Relaxed structures: Bi2O2Te

Biaxial strain was applied to Bi2O2Te in the (100) plane. Positive strain is tensile. The atoms and the rest of the lattice relaxed, so that the only stress is the imposed one.

Bi2O2Te (I4/mmm), relaxed in SCAN+rVV10 (VASP):
{"group": "I4/mmm", "cell": {"a": 3.974, "c": 12.72}, "sites": [["Bi", "4e", 0, 0, 0.3471], ["O", "4d", 0, 0.5, 0.25], ["Te", "2a", 0, 0, 0]]}

Bi2O2Te (I4/mmm), +0.8% biaxial strain in the (100) plane, relaxed in r2SCAN (VASP):
{"group": "Immm", "cell": {"a": 3.969, "b": 4.024, "c": 12.893}, "sites": [["Bi", "4i", 0, 0, 0.3456], ["O", "4j", 0, 0.5, 0.2507], ["Te", "2a", 0, 0, 0]]}

Bi2O2Te (I4/mmm), +0.8% biaxial strain in the (100) plane, relaxed in PBEsol (VASP):
{"group": "Immm", "cell": {"a": 3.94, "b": 4.0, "c": 12.724}, "sites": [["Bi", "4i", 0, 0, 0.3473], ["O", "4j", 0, 0.5, 0.2509], ["Te", "2a", 0, 0, 0]]}

Bi2O2Te (I4/mmm), +0.8% biaxial strain in the (100) plane, relaxed in SCAN+rVV10 (VASP):
{"group": "Immm", "cell": {"a": 3.948, "b": 4.006, "c": 12.819}, "sites": [["Bi", "4i", 0, 0, 0.3467], ["O", "4j", 0, 0.5, 0.2508], ["Te", "2a", 0, 0, 0]]}

Bi2O2Te (I4/mmm), +1.6% biaxial strain in the (100) plane, relaxed in r2SCAN (VASP):
{"group": "Immm", "cell": {"a": 3.945, "b": 4.056, "c": 12.995}, "sites": [["Bi", "4i", 0, 0, 0.3451], ["O", "4j", 0, 0.5, 0.2514], ["Te", "2a", 0, 0, 0]]}

Bi2O2Te (I4/mmm), +1.6% biaxial strain in the (100) plane, relaxed in PBEsol (VASP):
{"group": "Immm", "cell": {"a": 3.915, "b": 4.032, "c": 12.825}, "sites": [["Bi", "4i", 0, 0, 0.3468], ["O", "4j", 0, 0.5, 0.2518], ["Te", "2a", 0, 0, 0]]}

Bi2O2Te (I4/mmm), +1.6% biaxial strain in the (100) plane, relaxed in SCAN+rVV10 (VASP):
{"group": "Immm", "cell": {"a": 3.924, "b": 4.037, "c": 12.921}, "sites": [["Bi", "4i", 0, 0, 0.3462], ["O", "4j", 0, 0.5, 0.2516], ["Te", "2a", 0, 0, 0]]}

Bi2O2Te (I4/mmm), +2.4% biaxial strain in the (100) plane, relaxed in r2SCAN (VASP):
{"group": "Immm", "cell": {"a": 3.923, "b": 4.088, "c": 13.097}, "sites": [["Bi", "4i", 0, 0, 0.3446], ["O", "4j", 0, 0.5, 0.2521], ["Te", "2a", 0, 0, 0]]}

Bi2O2Te (I4/mmm), +2.4% biaxial strain in the (100) plane, relaxed in PBEsol (VASP):
{"group": "Immm", "cell": {"a": 3.891, "b": 4.063, "c": 12.926}, "sites": [["Bi", "4i", 0, 0, 0.3463], ["O", "4j", 0, 0.5, 0.2526], ["Te", "2a", 0, 0, 0]]}

Bi2O2Te (I4/mmm), +2.4% biaxial strain in the (100) plane, relaxed in SCAN+rVV10 (VASP):
{"group": "Immm", "cell": {"a": 3.901, "b": 4.069, "c": 13.022}, "sites": [["Bi", "4i", 0, 0, 0.3457], ["O", "4j", 0, 0.5, 0.2523], ["Te", "2a", 0, 0, 0]]}

Bi2O2Te (I4/mmm), +2.4% biaxial strain in the (100) plane, other dimensions held, relaxed in r2SCAN (VASP):
{"group": "Immm", "cell": {"a": 3.992, "b": 4.088, "c": 13.097}, "sites": [["Bi", "4i", 0, 0, 0.3438], ["O", "4j", 0, 0.5, 0.2512], ["Te", "2a", 0, 0, 0]]}

Bi2O2Te (I4/mmm), +2.4% biaxial strain in the (100) plane, other dimensions held, relaxed in PBEsol (VASP):
{"group": "Immm", "cell": {"a": 3.968, "b": 4.063, "c": 12.926}, "sites": [["Bi", "4i", 0, 0, 0.3453], ["O", "4j", 0, 0.5, 0.2514], ["Te", "2a", 0, 0, 0]]}

Bi2O2Te (I4/mmm), +2.4% biaxial strain in the (100) plane, other dimensions held, relaxed in SCAN+rVV10 (VASP):
{"group": "Immm", "cell": {"a": 3.974, "b": 4.069, "c": 13.022}, "sites": [["Bi", "4i", 0, 0, 0.3448], ["O", "4j", 0, 0.5, 0.2512], ["Te", "2a", 0, 0, 0]]}
